Relaxed structures: CaY2As2

Films of CaY2As2 with (100) faces were cut to different thicknesses. Each has the bulk's composition, and bare surfaces. Indices refer to the conventional cell of the ordered crystal (P4/mbm). The in-plane lattice was held at the bulk's, and all atoms relaxed.

CaY2As2 (P4/mbm), relaxed in PBEsol:
{"group": "P4/mbm", "cell": {"a": 7.754, "c": 3.924}, "sites": [["As", "4g", 0.1487, 0.3513, 0], ["Ca", "2a", 0, 0, 0], ["Y", "4h", 0.155, 0.655, 0.5]]}

CaY2As2 (P4/mbm), relaxed in r2SCAN+D3(BJ):
{"group": "P4/mbm", "cell": {"a": 7.796, "c": 3.957}, "sites": [["As", "4g", 0.1508, 0.3492, 0], ["Ca", "2a", 0, 0, 0], ["Y", "4h", 0.1548, 0.6548, 0.5]]}

The (100) surface of CaY2As2 (P4/mbm), 3.9 Å film, relaxed in r2SCAN:
5
Lattice="7.8471 0 0 0 3.9797 0 0 0 15.404" pbc="T T F"
Y 7.136 1.99 6.352
As 1.287 0 6.694
Ca 3.924 0 7.702
As 6.56 0 8.71
Y 0.711 1.99 9.052

The (100) surface of CaY2As2 (P4/mbm), 3.9 Å film, relaxed in PBEsol:
5
Lattice="7.7535 0 0 0 3.9241 0 0 0 15.404" pbc="T T F"
Y 7.015 1.962 6.397
As 1.27 0 6.692
Ca 3.877 0 7.702
As 6.484 0 8.712
Y 0.738 1.962 9.007

The (100) surface of CaY2As2 (P4/mbm), 3.9 Å film, relaxed in r2SCAN+D3(BJ):
5
Lattice="7.7966 0 0 0 3.9566 0 0 0 15.404" pbc="T T F"
Y 7.075 1.978 6.351
As 1.277 0 6.683
Ca 3.898 0 7.702
As 6.52 0 8.721
Y 0.721 1.978 9.053

The (100) surface of CaY2As2 (P4/mbm), 7.8 Å film, relaxed in r2SCAN:
10
Lattice="7.8471 0 0 0 3.9797 0 0 0 19.2808" pbc="T T F"
As 1.05 0 6.585
Y 6.964 1.99 6.655
Ca 3.787 0 7.305
As 6.659 0 8.967
Y 1.157 1.99 9.113
Y 5.081 1.99 10.168
As 2.736 0 10.314
Ca 7.711 0 11.975
Y 3.041 1.99 12.626
As 4.973 0 12.696

The (100) surface of CaY2As2 (P4/mbm), 7.8 Å film, relaxed in PBEsol:
10
Lattice="7.7535 0 0 0 3.9241 0 0 0 19.2808" pbc="T T F"
As 1.038 0 6.663
Y 6.853 1.962 6.67
Ca 3.76 0 7.396
As 6.587 0 8.937
Y 1.145 1.962 9.115
Y 5.022 1.962 10.166
As 2.71 0 10.344
Ca 7.637 0 11.884
As 4.915 0 12.618
Y 2.976 1.962 12.611

The (100) surface of CaY2As2 (P4/mbm), 7.8 Å film, relaxed in r2SCAN+D3(BJ):
10
Lattice="7.7966 0 0 0 3.9566 0 0 0 19.2808" pbc="T T F"
As 1.051 0 6.585
Y 6.912 1.978 6.646
Ca 3.772 0 7.324
As 6.611 0 8.958
Y 1.146 1.978 9.104
Y 5.044 1.978 10.177
As 2.712 0 10.323
Ca 7.67 0 11.957
Y 3.014 1.978 12.635
As 4.949 0 12.696

The (100) surface of CaY2As2 (P4/mbm), 11.6 Å film, relaxed in r2SCAN:
15
Lattice="7.8471 0 0 0 3.9797 0 0 0 23.1575" pbc="T T F"
As 1.09 0 6.544
Y 6.971 1.99 6.623
Ca 3.837 0 7.29
As 6.602 0 8.87
Y 1.223 1.99 9.006
As 2.775 0 10.346
Y 5.098 1.99 10.312
Ca 0 0 11.579
As 5.072 0 12.812
Y 2.749 1.99 12.846
Y 6.624 1.99 14.151
As 1.245 0 14.287
Ca 4.01 0 15.867
Y 0.876 1.99 16.534
As 6.758 0 16.613

The (100) surface of CaY2As2 (P4/mbm), 11.6 Å film, relaxed in PBEsol:
15
Lattice="7.7535 0 0 0 3.9241 0 0 0 23.1575" pbc="T T F"
As 1.083 0 6.62
Y 6.869 1.962 6.66
Ca 3.804 0 7.408
As 6.547 0 8.881
Y 1.206 1.962 9.038
Y 5.045 1.962 10.336
As 2.758 0 10.392
Ca 0 0 11.579
As 4.995 0 12.766
Y 2.709 1.962 12.821
Y 6.548 1.962 14.12
As 1.206 0 14.277
Ca 3.95 0 15.749
As 6.67 0 16.538
Y 0.885 1.962 16.498

The (100) surface of CaY2As2 (P4/mbm), 11.6 Å film, relaxed in r2SCAN+D3(BJ):
15
Lattice="7.7966 0 0 0 3.9566 0 0 0 23.1575" pbc="T T F"
As 1.087 0 6.554
Y 6.918 1.978 6.627
Ca 3.817 0 7.32
As 6.563 0 8.879
Y 1.207 1.978 9.014
Y 5.067 1.978 10.323
As 2.756 0 10.355
Ca 0 0 11.579
As 5.04 0 12.803
Y 2.73 1.978 12.834
Y 6.589 1.978 14.144
As 1.233 0 14.279
Ca 3.98 0 15.837
Y 0.879 1.978 16.531
As 6.709 0 16.603
